Relaxed structures: CdHgTe2

One point defect at a time was put into CdHgTe2: Hg vacancy (2-fold site); Cu interstitial. The perfect cell has 24 atoms. Its lattice was held, and the atoms relaxed.

CdHgTe2 (P1), relaxed in PBE (VASP):
24
Lattice="-2.8197 4.6652 7.5385 2.8197 4.6652 -7.5385 -11.1067 -2.3326 -0.1056" pbc="T T T"
Te 0.58 4.339 -6.389
Te -7.368 4.258 -5.058
Cd -5.632 2.04 -4.608
Cd 1.407 5.098 -3.766
Cd -2.656 4.378 -3.042
Te -0.921 1.929 -2.579
Te -0.921 6.594 -2.579
Te -4.861 2.972 -1.922
Hg -6.987 0.009 -1.495
Hg -6.987 4.674 -1.495
Te -8.866 1.998 -1.252
Hg -0.001 2.636 0.004
Hg -0.001 7.301 0.004
Te -2.239 4.339 1.149
Hg -4.121 2.354 1.387
Hg -4.121 7.019 1.387
Te -6.24 0.645 1.808
Te -6.24 5.311 1.808
Te -10.187 4.258 2.48
Cd -8.452 2.04 2.931
Cd -1.413 5.098 3.773
Cd -5.476 4.378 4.497
Te -7.68 2.972 5.617
Te -11.686 1.998 6.286

CdHgTe2 (P1), relaxed in PBEsol (SIESTA):
24
Lattice="-2.7621 4.4578 7.2172 2.7621 4.4578 -7.2172 -10.9927 -2.2289 -0.1433" pbc="T T T"
Te 0.573 4.24 -6.247
Te -7.37 4.163 -4.751
Cd -5.554 2.023 -4.533
Cd 1.378 4.739 -3.6
Cd -2.68 4.263 -2.839
Te -0.862 1.943 -2.602
Te -0.862 6.401 -2.602
Te -4.802 2.734 -1.824
Hg -6.945 -0.04 -1.32
Hg -6.945 4.418 -1.32
Te -8.8 1.997 -1.103
Hg -0.006 2.426 0.006
Hg -0.006 6.884 0.006
Te -2.189 4.24 0.97
Hg -4.046 2.205 1.171
Hg -4.046 6.663 1.171
Te -6.182 0.511 1.666
Te -6.182 4.969 1.666
Te -10.133 4.163 2.466
Cd -8.316 2.023 2.684
Cd -1.384 4.739 3.617
Cd -5.442 4.263 4.378
Te -7.564 2.734 5.393
Te -11.562 1.997 6.114

A neutral Hg vacancy (2-fold site) in CdHgTe2 (P1), 24-atom cell, relaxed in PBE (VASP):
23
Lattice="-2.8197 4.6652 7.5385 2.8197 4.6652 -7.5385 -11.1067 -2.3326 -0.1056" pbc="T T T"
Te 0.607 4.283 -6.29
Cd -5.535 2.229 -4.585
Cd 1.369 5.061 -3.67
Cd -2.869 4.64 -2.993
Te -0.942 6.612 -2.625
Te -0.593 1.491 -2.265
Te -4.503 2.703 -1.92
Hg -7.197 -0.191 -1.531
Te -8.671 2.124 -1.231
Hg -11.06 0.917 -0.188
Hg -0.085 6.962 -0.008
Te -2.322 4.371 1.101
Hg -3.976 2.157 1.265
Hg -4.205 7.124 1.632
Te -6.255 0.652 1.758
Te -6.244 5.332 1.825
Te -10.241 -0.354 2.424
Te -10.08 4.32 2.422
Cd -8.401 2.053 2.925
Cd -11.846 2.072 3.308
Cd -5.988 4.875 4.722
Te -7.784 2.861 5.652
Te -12.296 2.337 6.034

A neutral Cu interstitial in CdHgTe2 (P1), 24-atom cell, relaxed in PBE (VASP):
25
Lattice="-2.8197 4.6652 7.5385 2.8197 4.6652 -7.5385 -11.1067 -2.3326 -0.1056" pbc="T T T"
Te 0.585 4.303 -6.49
Te -7.338 4.268 -5.048
Cd -5.506 2.062 -4.464
Cd 1.453 4.982 -3.884
Cd -2.636 4.35 -3.158
Te -0.877 6.579 -2.801
Te -0.877 1.941 -2.587
Te -4.766 3.011 -1.826
Hg -6.929 0.051 -1.624
Hg -6.857 4.776 -1.369
Te -8.808 2.068 -1.337
Te -8.962 6.568 -1.183
Hg -11.06 0.51 -0.135
Hg -0.31 6.79 0.026
Cu -8.368 -1.012 0.624
Te -2.107 4.429 1.17
Hg -4.157 7.039 1.367
Hg -3.987 2.221 1.467
Te -6.436 0.507 1.721
Te -6.209 5.265 1.83
Te -10.089 4.342 2.516
Cd -8.434 2.072 2.991
Cd -12.4 2.96 3.705
Cd -5.39 4.357 4.497
Te -7.612 2.982 5.633

A neutral Cu interstitial in CdHgTe2 (P1), 24-atom cell, relaxed in PBEsol (SIESTA):
25
Lattice="-2.7621 4.4578 7.2172 2.7621 4.4578 -7.2172 -10.9927 -2.2289 -0.1433" pbc="T T T"
Te 0.649 4.22 -6.332
Cd -5.384 2.152 -4.572
Te -7.386 4.252 -4.556
Cd -9.573 2.308 -3.772
Cd -2.696 4.253 -2.856
Te -0.831 6.369 -2.847
Te -0.8 1.958 -2.646
Hg -6.818 0.051 -1.678
Te -4.725 2.647 -1.747
Hg -6.844 4.401 -1.188
Te -8.905 6.304 -1.069
Te -8.792 1.982 -1.045
Hg -0.115 6.575 -0.058
Hg -0.129 2.323 0.078
Cu -8.509 -0.502 0.449
Te -2.065 4.337 0.928
Hg -4.073 6.683 1.211
Hg -3.941 2.173 1.252
Te -6.23 0.346 1.61
Te -6.124 4.834 1.743
Te -10.039 4.268 2.503
Cd -8.196 2.104 2.635
Cd -12.252 2.605 3.466
Cd -5.391 4.26 4.532
Te -7.517 2.63 5.422
